Relaxed structures: Ba3SrTa2O9

In Ba3SrTa2O9, one Ta atom in 4 was replaced by Ni, Zn or Y. All runs used one cell of 30 atoms, in which the atoms and the lattice relaxed.

Ba3SrTa2O9 (P-3m1), relaxed in HISS:
{"group": "P-3m1", "cell": {"a": 5.929, "c": 7.547}, "sites": [["Ba", "1a", 0, 0, 0], ["Ba", "2d", "1/3", "2/3", 0.3106], ["O", "3e", 0, 0.5, 0], ["O", "6i", 0.1783, 0.3566, 0.7009], ["Sr", "1b", 0, 0, 0.5], ["Ta", "2d", "1/3", "2/3", 0.8357]]}

Ni substituting for Ta in Ba3SrTa2O9 (P-3m1), 1 in 4, spin-polarized, relaxed in r2SCAN:
30
Lattice="5.9043 0 0 -2.9521 5.1132 0 0 0 14.9479" pbc="T T T"
Ba 0 0 0.057
O 2.952 0.009 0.051
O 1.484 2.552 0.051
O 4.42 2.552 0.051
Ta 2.952 1.704 1.285
O 1.573 0.908 2.34
O 4.331 0.908 2.34
O 2.952 3.297 2.34
Ba 0 3.409 2.52
Sr 0 0 3.846
Ba 2.952 1.704 5.077
O 0 1.94 5.214
O -1.272 4.143 5.214
O 1.272 4.143 5.214
Ni 0 3.409 6.285
Ba 0 0 7.41
O -1.455 2.569 7.379
O 1.455 2.569 7.379
O 0 5.088 7.379
Ta 2.952 1.704 8.57
O 1.577 0.911 9.633
O 4.327 0.911 9.633
O 2.952 3.292 9.633
Ba 0 3.409 9.636
Sr 0 0 11.186
Ba 2.952 1.704 12.641
O 0 1.806 12.734
O -1.388 4.21 12.734
O 1.388 4.21 12.734
Ta 0 3.409 13.755

Ni substituting for Ta in Ba3SrTa2O9 (P-3m1), 1 in 4, spin-polarized, relaxed in PBEsol:
30
Lattice="5.8566 0 0 -2.9283 5.0719 0 0 0 14.9388" pbc="T T T"
Ba 0 0 0.072
O 2.928 0.011 0.063
O 1.474 2.53 0.063
O 4.383 2.53 0.063
Ta 2.928 1.691 1.302
O 1.547 0.893 2.349
O 4.31 0.893 2.349
O 2.928 3.286 2.349
Ba 0 3.381 2.546
Sr 0 0 3.857
Ba 2.928 1.691 5.09
O 0 1.911 5.201
O -1.273 4.116 5.201
O 1.273 4.116 5.201
Ni 0 3.381 6.257
Ba 0 0 7.386
O -1.439 2.55 7.354
O 1.439 2.55 7.354
O 0 5.043 7.354
Ta 2.928 1.691 8.552
O 1.549 0.894 9.601
O 4.308 0.894 9.601
O 2.928 3.284 9.601
Ba 0 3.381 9.554
Sr 0 0 11.176
Ba 2.928 1.691 12.706
O 0 1.771 12.749
O -1.394 4.186 12.749
O 1.394 4.186 12.749
Ta 0 3.381 13.759

Ni substituting for Ta in Ba3SrTa2O9 (P-3m1), 1 in 4, spin-polarized, relaxed in r2SCAN+rVV10:
30
Lattice="5.8862 0 0 -2.9431 5.0976 0 0 0 14.8417" pbc="T T T"
O 2.943 0.008 0.048
O 1.478 2.545 0.048
O 4.408 2.545 0.048
Ba 0 0 0.054
Ta 2.943 1.699 1.269
O 1.567 0.905 2.33
O 4.319 0.905 2.33
O 2.943 3.288 2.33
Ba 0 3.398 2.52
Sr 0 0 3.827
Ba 2.943 1.699 5.016
O 0 1.934 5.177
O -1.268 4.13 5.177
O 1.268 4.13 5.177
Ni 0 3.398 6.248
O -1.448 2.563 7.331
O 1.448 2.563 7.331
O 0 5.07 7.331
Ba 0 0 7.36
Ta 2.943 1.699 8.501
O 1.575 0.909 9.578
O 4.311 0.909 9.578
O 2.943 3.279 9.578
Ba 0 3.398 9.611
Sr 0 0 11.102
Ba 2.943 1.699 12.5
O 0 1.8 12.629
O -1.384 4.197 12.629
O 1.384 4.197 12.629
Ta 0 3.398 13.657

Zn substituting for Ta in Ba3SrTa2O9 (P-3m1), 1 in 4, spin-polarized, relaxed in r2SCAN:
30
Lattice="5.9315 0 0 -2.9658 5.1369 0 0 0 15.1457" pbc="T T T"
Ba 0 0 0.02
O 2.966 0.009 0.023
O 1.49 2.564 0.023
O 4.441 2.564 0.023
Ta 2.966 1.712 1.254
O 1.581 0.913 2.297
O 4.351 0.913 2.297
O 2.966 3.312 2.297
Ba 0 3.425 2.495
Sr 0 0 3.78
Ba 2.966 1.712 5.212
O 0 1.899 5.184
O -1.321 4.187 5.184
O 1.321 4.187 5.184
Zn 0 3.425 6.443
Ba 0 0 7.559
O 2.966 0.037 7.576
O 1.515 2.55 7.576
O 4.417 2.55 7.576
Ta 2.966 1.712 8.726
O 1.585 0.915 9.839
O 4.346 0.915 9.839
O 2.966 3.307 9.839
Ba 0 3.425 9.822
Sr 0 0 11.373
Ba 2.966 1.712 12.791
O 0 1.82 12.91
O -1.389 4.227 12.91
O 1.389 4.227 12.91
Ta 0 3.425 13.931

Zn substituting for Ta in Ba3SrTa2O9 (P-3m1), 1 in 4, spin-polarized, relaxed in PBEsol:
30
Lattice="5.8866 0 0 -2.9433 5.098 0 0 0 15.1255" pbc="T T T"
Ba 0 0 0.033
O 2.943 0.011 0.03
O 1.481 2.543 0.03
O 4.405 2.543 0.03
Ta 2.943 1.699 1.267
O 1.554 0.897 2.298
O 4.333 0.897 2.298
O 2.943 3.304 2.298
Ba 0 3.399 2.515
Sr 0 0 3.795
Ba 2.943 1.699 5.245
O 0 1.858 5.194
O -1.334 4.169 5.194
O 1.334 4.169 5.194
Zn 0 3.399 6.399
Ba 0 0 7.515
O 2.943 0.03 7.54
O 1.498 2.534 7.54
O 4.389 2.534 7.54
Ta 2.943 1.699 8.722
Ba 0 3.399 9.725
O 1.555 0.898 9.795
O 4.332 0.898 9.795
O 2.943 3.302 9.795
Sr 0 0 11.348
Ba 2.943 1.699 12.847
O 0 1.787 12.91
O -1.396 4.204 12.91
O 1.396 4.204 12.91
Ta 0 3.399 13.92

Zn substituting for Ta in Ba3SrTa2O9 (P-3m1), 1 in 4, spin-polarized, relaxed in r2SCAN+rVV10:
30
Lattice="5.915 0 0 -2.9575 5.1225 0 0 0 15.0156" pbc="T T T"
Ba 0 0 0.02
O 2.957 0.008 0.024
O 1.485 2.557 0.024
O 4.43 2.557 0.024
Ta 2.958 1.708 1.24
O 1.577 0.91 2.293
O 4.338 0.91 2.293
O 2.957 3.302 2.293
Ba 0 3.415 2.497
Sr 0 0 3.759
Ba 2.958 1.708 5.123
O 0 1.895 5.139
O -1.316 4.175 5.139
O 1.316 4.175 5.139
Zn 0 3.415 6.393
Ba 0 0 7.486
O 2.958 0.032 7.508
O 1.506 2.545 7.508
O 4.409 2.545 7.508
Ta 2.958 1.708 8.639
O 1.585 0.915 9.768
O 4.33 0.915 9.768
O 2.958 3.292 9.768
Ba 0 3.415 9.78
Sr 0 0 11.271
Ba 2.958 1.708 12.627
O 0 1.816 12.785
O -1.385 4.215 12.785
O 1.385 4.215 12.785
Ta 0 3.415 13.812

Y substituting for Ta in Ba3SrTa2O9 (P-3m1), 1 in 4, spin-polarized, relaxed in r2SCAN:
30
Lattice="6.0054 0 0 -3.0027 5.2009 0 0 0 15.4908" pbc="T T T"
Ta 3.003 1.734 1.203
O 1.593 0.92 2.169
O 4.413 0.92 2.169
O 3.003 3.362 2.169
Ba 0 3.467 2.443
Sr 0 0 3.703
O 0 1.956 5.072
O -1.309 4.223 5.072
O 1.309 4.223 5.072
Ba 3.003 1.734 5.474
Y 0 3.467 6.765
O 3.003 0.139 7.847
O 1.621 2.531 7.847
O 4.384 2.531 7.847
Ba 0 0 8.142
Ta 3.003 1.734 9.133
O 1.588 0.917 10.169
O 4.418 0.917 10.169
O 3.003 3.367 10.169
Ba 0 3.467 10.55
Sr 0 0 11.722
Ba 3.003 1.734 13.128
O 0 1.891 13.135
O -1.365 4.255 13.135
O 1.365 4.255 13.135
Ta 0 3.467 14.239
O 3.003 0.008 15.404
O 1.508 2.596 15.404
O 4.497 2.596 15.404
Ba 0 0 15.454

Y substituting for Ta in Ba3SrTa2O9 (P-3m1), 1 in 4, spin-polarized, relaxed in PBEsol:
30
Lattice="5.9304 0 0 -2.9652 5.1358 0 0 0 15.8111" pbc="T T T"
Ta 2.965 1.712 1.189
O 1.551 0.895 2.149
O 4.379 0.895 2.149
O 2.965 3.345 2.149
Ba 0 3.424 2.113
Sr 0 0 3.759
O 0 1.658 5.505
O -1.529 4.307 5.505
O 1.529 4.307 5.505
Ba 2.965 1.712 5.797
Y 0 3.424 6.809
Ba 0 0 8.119
O 2.965 0.097 8.077
O 1.566 2.52 8.077
O 4.364 2.52 8.077
Ta 2.965 1.712 9.35
O 1.551 0.895 10.359
O 4.38 0.895 10.359
O 2.965 3.345 10.359
Ba 0 3.424 10.379
Sr 0 0 11.911
Ba 2.965 1.712 13.448
O 0 1.811 13.446
O -1.397 4.23 13.446
O 1.397 4.23 13.446
Ta 0 3.424 14.447
Ba 0 0 15.722
O -1.48 2.569 15.713
O 1.48 2.569 15.713
O 0 5.133 15.713

Y substituting for Ta in Ba3SrTa2O9 (P-3m1), 1 in 4, spin-polarized, relaxed in r2SCAN+rVV10:
30
Lattice="5.9868 0 0 -2.9934 5.1848 0 0 0 15.3963" pbc="T T T"
Ta 2.993 1.728 1.2
O 1.586 0.916 2.17
O 4.401 0.916 2.17
O 2.993 3.353 2.17
Ba 0 3.457 2.448
Sr 0 0 3.69
O 0 1.956 5.029
O -1.299 4.207 5.029
O 1.299 4.207 5.029
Ba 2.993 1.728 5.403
Y 0 3.457 6.723
O 2.993 0.139 7.795
O 1.617 2.523 7.795
O 4.37 2.523 7.795
Ba 0 0 8.078
Ta 2.993 1.728 9.076
O 1.581 0.913 10.112
O 4.406 0.913 10.112
O 2.993 3.359 10.112
Ba 0 3.457 10.489
Sr 0 0 11.651
Ba 2.993 1.728 13.025
O 0 1.884 13.054
O -1.362 4.243 13.054
O 1.362 4.243 13.054
Ta 0 3.457 14.161
O 2.993 0.01 15.316
O 1.505 2.587 15.316
O 4.482 2.587 15.316
Ba 0 0 15.362

Y substituting for Ta in Ba3SrTa2O9 (P-3m1), 1 in 4, spin-polarized, relaxed in HSE06:
30
Lattice="5.9906 0 0 -2.9953 5.188 0 0 0 15.5911" pbc="T T T"
Ta 2.995 1.729 1.196
O 1.587 0.916 2.153
O 4.404 0.916 2.153
O 2.995 3.356 2.153
Ba 0 3.459 2.382
Sr 0 0 3.707
O 0 1.94 5.135
O -1.315 4.218 5.135
O 1.315 4.218 5.135
Ba 2.995 1.729 5.579
Y 0 3.459 6.814
O 2.995 0.136 7.914
O 1.615 2.526 7.914
O 4.375 2.526 7.914
Ba 0 0 8.229
Ta 2.995 1.729 9.198
O 1.583 0.914 10.233
O 4.408 0.914 10.233
O 2.995 3.361 10.233
Ba 0 3.459 10.592
Sr 0 0 11.797
Ba 2.995 1.729 13.244
O 0 1.882 13.223
O -1.365 4.247 13.223
O 1.365 4.247 13.223
Ta 0 3.459 14.311
Ba 0 0 15.546
O 2.995 0.005 15.493
O 1.502 2.591 15.493
O 4.488 2.591 15.493

Y substituting for Ta in Ba3SrTa2O9 (P-3m1), 1 in 4, spin-polarized, relaxed in HISS:
30
Lattice="5.9708 0 0 -2.9854 5.1708 0 0 0 15.5294" pbc="T T T"
Ta 2.985 1.724 1.182
O 1.585 0.915 2.144
O 4.386 0.915 2.144
O 2.985 3.341 2.144
Ba 0 3.447 2.375
Sr 0 0 3.681
O 0 1.933 5.117
O -1.312 4.205 5.117
O 1.312 4.205 5.117
Ba 2.985 1.724 5.531
Y 0 3.447 6.792
O 2.985 0.136 7.892
O 1.61 2.518 7.892
O 4.361 2.518 7.892
Ba 0 0 8.199
Ta 2.985 1.724 9.164
O 1.581 0.913 10.202
O 4.39 0.913 10.202
O 2.985 3.345 10.202
Ba 0 3.447 10.555
Sr 0 0 11.752
Ba 2.985 1.724 13.15
O 0 1.878 13.174
O -1.359 4.232 13.174
O 1.359 4.232 13.174
Ta 0 3.447 14.258
O 2.985 0.005 15.433
O 1.497 2.583 15.433
O 4.474 2.583 15.433
Ba 0 0 15.476
